Relaxed structures: B2NP

In B2NP, every P atom was replaced by As or Sb. Each began in the structure of B2NP, and the atoms and the lattice relaxed within its symmetry.

B2NP (Cm), relaxed in PBE (VASP):
{"group": "Cm", "cell": {"a": 5.812, "b": 2.762, "c": 4.982, "beta": 101.63}, "sites": [["B", "2a", 0.0059, 0, 0.9611], ["B", "2a", 0.4288, 0, 0.5147], ["N", "2a", 0.4842, 0, 0.8316], ["P", "2a", 0.0838, 0, 0.3602]]}

B2NAs (Cm), relaxed in PBE (VASP):
{"group": "Cm", "cell": {"a": 6.183, "b": 2.796, "c": 5.154, "beta": 101.59}, "sites": [["As", "2a", 0.0902, 0, 0.3585], ["B", "2a", 0.004, 0, 0.9509], ["B", "2a", 0.4268, 0, 0.5283], ["N", "2a", 0.4817, 0, 0.8298]]}

B2NSb (Cm), unstable to distortion according to a learned potential, relaxed in PBE (VASP):
{"group": "Cm", "cell": {"a": 6.875, "b": 2.732, "c": 5.455, "beta": 90.93}, "sites": [["B", "2a", 0.4367, 0, 0.563], ["B", "2a", 0.4634, 0.5, 0.9533], ["N", "2a", 0.4545, 0, 0.8309], ["Sb", "2a", 0.148, 0, 0.3204]]}

B2NAs (Cm), held on the lattice of B2NP, relaxed in PBE (VASP):
{"group": "Cm", "cell": {"a": 5.814, "b": 2.761, "c": 4.982, "beta": 101.59}, "sites": [["As", "2a", 0.0892, 0, 0.3564], ["B", "2a", 0.0036, 0, 0.9518], ["B", "2a", 0.4272, 0, 0.5268], ["N", "2a", 0.4827, 0, 0.8326]]}
